Relaxed structures: In2S3

In In2S3, one In atom in 12 was replaced by Cu or Pt. All runs used one cell of 30 atoms, in which the atoms and the lattice relaxed.

Cu substituting for In in In2S3 (R-3c), 1 in 12, spin-polarized, relaxed in r2SCAN:
30
Lattice="3.2782 5.6781 0 6.5565 0 0 0 0 -17.6071" pbc="T T T"
In 6.556 3.785 -17.286
S 2.291 0.185 -16.158
S 5.251 1.892 -16.158
S 2.293 3.602 -16.158
In 0 0 -15.016
In 3.278 1.893 -14.293
S 4.593 0.003 -13.182
S 0.985 1.699 -13.182
S 4.258 3.976 -13.182
In 6.556 3.785 -12.064
In 0 0 -11.295
S 5.57 2.099 -10.221
S 8.51 3.774 -10.221
S 5.59 5.482 -10.221
In 3.278 1.893 -9.107
In 6.556 3.785 -8.308
S 4.413 0.192 -7.289
S 1.238 1.761 -7.289
S 4.184 3.725 -7.289
Cu 0 0 -6.113
In 3.278 1.893 -5.583
S 5.612 1.651 -4.497
S 8.877 4.035 -4.497
S 5.18 5.67 -4.497
In 6.556 3.785 -3.42
In 0 0 -2.591
S 7.561 2.101 -1.538
S 4.595 3.758 -1.538
S 7.513 5.498 -1.538
In 3.278 1.893 -0.373

Cu substituting for In in In2S3 (R-3c), 1 in 12, spin-polarized, relaxed in PBEsol:
30
Lattice="3.2628 5.6513 0 6.5256 0 0 0 0 -17.4701" pbc="T T T"
In 6.526 3.768 -17.143
S 2.288 0.197 -16.033
S 5.211 1.883 -16.033
S 2.289 3.571 -16.033
In 0 0 -14.912
In 3.263 1.884 -14.163
S 4.589 0.005 -13.073
S 0.973 1.675 -13.073
S 4.227 3.971 -13.073
In 6.526 3.768 -11.984
In 0 0 -11.175
S 5.551 2.106 -10.133
S 8.451 3.754 -10.133
S 5.574 5.442 -10.133
In 3.263 1.884 -9.033
In 6.526 3.768 -8.212
S 4.405 0.201 -7.23
S 1.234 1.736 -7.23
S 4.149 3.715 -7.23
Cu 0 0 -6.078
In 3.263 1.884 -5.528
S 5.601 1.621 -4.478
S 8.847 4.04 -4.478
S 5.129 5.642 -4.478
In 6.526 3.768 -3.436
In 0 0 -2.551
S 7.521 2.109 -1.536
S 4.592 3.735 -1.536
S 7.464 5.458 -1.536
In 3.263 1.884 -0.39

Cu substituting for In in In2S3 (R-3c), 1 in 12, spin-polarized, relaxed in r2SCAN+rVV10:
30
Lattice="3.2681 5.6605 0 6.5362 0 0 0 0 -17.5171" pbc="T T T"
In 6.536 3.774 -17.196
S 2.283 0.184 -16.076
S 5.235 1.885 -16.076
S 2.286 3.591 -16.076
In 0 0 -14.941
In 3.268 1.887 -14.216
S 4.579 0.004 -13.113
S 0.982 1.693 -13.113
S 4.243 3.964 -13.113
In 6.536 3.774 -12.007
In 0 0 -11.228
S 5.553 2.095 -10.167
S 8.482 3.761 -10.167
S 5.574 5.465 -10.167
In 3.268 1.887 -9.062
In 6.536 3.774 -8.257
S 4.405 0.191 -7.253
S 1.232 1.75 -7.253
S 4.168 3.719 -7.253
Cu 0 0 -6.084
In 3.268 1.887 -5.551
S 5.595 1.645 -4.476
S 8.85 4.023 -4.476
S 5.163 5.653 -4.476
In 6.536 3.774 -3.413
In 0 0 -2.571
S 7.539 2.096 -1.533
S 4.582 3.744 -1.533
S 7.487 5.481 -1.533
In 3.268 1.887 -0.375

Cu substituting for In in In2S3 (R-3c), 1 in 12, spin-polarized, relaxed in HSE06:
30
Lattice="3.2722 5.6676 0 6.5444 0 0 0 0 -17.5446" pbc="T T T"
In 6.544 3.778 -17.206
S 2.291 0.193 -16.102
S 5.232 1.888 -16.102
S 2.294 3.587 -16.102
In 0 0 -14.978
In 3.272 1.889 -14.224
S 4.593 0.003 -13.136
S 0.978 1.688 -13.136
S 4.245 3.976 -13.136
In 6.544 3.778 -12.04
In 0 0 -11.237
S 5.565 2.103 -10.185
S 8.485 3.768 -10.185
S 5.583 5.464 -10.185
In 3.272 1.889 -9.099
In 6.544 3.778 -8.264
S 4.398 0.195 -7.264
S 1.242 1.762 -7.264
S 4.177 3.711 -7.264
Cu 0 0 -6.09
In 3.272 1.889 -5.566
S 5.6 1.639 -4.478
S 8.87 4.031 -4.478
S 5.163 5.666 -4.478
In 6.544 3.778 -3.425
In 0 0 -2.556
S 7.542 2.106 -1.534
S 4.597 3.751 -1.534
S 7.494 5.479 -1.534
In 3.272 1.889 -0.387

Cu substituting for In in In2S3 (R-3c), 1 in 12, spin-polarized, relaxed in HISS:
30
Lattice="3.2511 5.6311 0 6.5023 0 0 0 0 -17.434" pbc="T T T"
In 6.502 3.754 -17.086
S 2.275 0.19 -16.001
S 5.2 1.875 -16.001
S 2.278 3.566 -16.001
In 0 0 -14.893
In 3.251 1.877 -14.124
S 4.562 0.002 -13.055
S 0.972 1.68 -13.055
S 4.22 3.95 -13.055
In 6.502 3.754 -11.972
In 0 0 -11.159
S 5.529 2.087 -10.122
S 8.433 3.744 -10.122
S 5.545 5.431 -10.122
In 3.251 1.877 -9.057
In 6.502 3.754 -8.202
S 4.368 0.191 -7.22
S 1.233 1.753 -7.22
S 4.153 3.687 -7.22
Cu 0 0 -6.052
In 3.251 1.877 -5.53
S 1.883 0.001 -4.447
S 5.56 1.63 -4.447
S 2.31 4 -4.447
In 6.502 3.754 -3.409
In 0 0 -2.528
S 7.493 2.091 -1.524
S 4.566 3.727 -1.524
S 7.447 5.444 -1.524
In 3.251 1.877 -0.393

Pt substituting for In in In2S3 (R-3c), 1 in 12, relaxed in r2SCAN:
30
Lattice="3.2866 5.6926 0 6.5732 0 0 0 0 -17.6354" pbc="T T T"
In 6.573 3.795 -17.307
S 2.295 0.183 -16.183
S 5.267 1.896 -16.183
S 2.298 3.613 -16.183
In 0 0 -15.036
In 3.287 1.898 -14.314
S 4.603 0.004 -13.203
S 0.989 1.704 -13.203
S 4.268 3.984 -13.203
In 6.573 3.795 -12.089
In 0 0 -11.325
S 5.6 2.107 -10.233
S 8.522 3.796 -10.233
S 5.598 5.482 -10.233
In 3.287 1.898 -9.196
In 6.573 3.795 -8.306
S 4.465 0.201 -7.31
S 1.229 1.725 -7.31
S 4.167 3.766 -7.31
Pt 0 0 -6.068
In 3.287 1.898 -5.641
S 1.887 0.016 -4.508
S 5.615 1.626 -4.508
S 2.357 4.05 -4.508
In 6.573 3.795 -3.434
In 0 0 -2.523
S 7.588 2.117 -1.542
S 4.612 3.755 -1.542
S 7.519 5.514 -1.542
In 3.287 1.898 -0.355

Pt substituting for In in In2S3 (R-3c), 1 in 12, relaxed in PBEsol:
30
Lattice="3.2721 5.6674 0 6.5441 0 0 0 0 -17.5018" pbc="T T T"
In 6.544 3.778 -17.167
S 2.293 0.194 -16.06
S 5.229 1.889 -16.06
S 2.294 3.584 -16.06
In 0 0 -14.937
In 3.272 1.889 -14.191
S 4.599 0.006 -13.099
S 0.978 1.682 -13.099
S 4.24 3.98 -13.099
In 6.544 3.778 -12.012
In 0 0 -11.216
S 5.586 2.113 -10.148
S 8.465 3.781 -10.148
S 5.581 5.441 -10.148
In 3.272 1.889 -9.141
In 6.544 3.778 -8.216
S 4.461 0.212 -7.256
S 1.225 1.698 -7.256
S 4.13 3.757 -7.256
Pt 0 0 -6.028
In 3.272 1.889 -5.598
S 1.858 0.025 -4.476
S 5.594 1.596 -4.476
S 2.365 4.046 -4.476
In 6.544 3.778 -3.448
In 0 0 -2.475
S 7.55 2.127 -1.538
S 4.611 3.732 -1.538
S 7.471 5.475 -1.538
In 3.272 1.889 -0.37

Pt substituting for In in In2S3 (R-3c), 1 in 12, relaxed in r2SCAN+rVV10:
30
Lattice="3.2767 5.6754 0 6.5534 0 0 0 0 -17.5398" pbc="T T T"
In 6.553 3.784 -17.212
S 2.288 0.182 -16.096
S 5.252 1.89 -16.096
S 2.291 3.603 -16.096
In 0 0 -14.957
In 3.277 1.892 -14.234
S 4.589 0.005 -13.13
S 0.986 1.698 -13.13
S 4.254 3.972 -13.13
In 6.553 3.784 -12.027
In 0 0 -11.256
S 5.583 2.102 -10.176
S 8.495 3.785 -10.176
S 5.582 5.464 -10.176
In 3.277 1.892 -9.149
In 6.553 3.784 -8.253
S 4.453 0.202 -7.273
S 1.225 1.718 -7.273
S 4.152 3.755 -7.273
Pt 0 0 -6.038
In 3.277 1.892 -5.607
S 1.884 0.018 -4.481
S 5.596 1.622 -4.481
S 2.351 4.035 -4.481
In 6.553 3.784 -3.425
In 0 0 -2.502
S 7.567 2.113 -1.537
S 4.6 3.741 -1.537
S 7.493 5.497 -1.537
In 3.277 1.892 -0.357
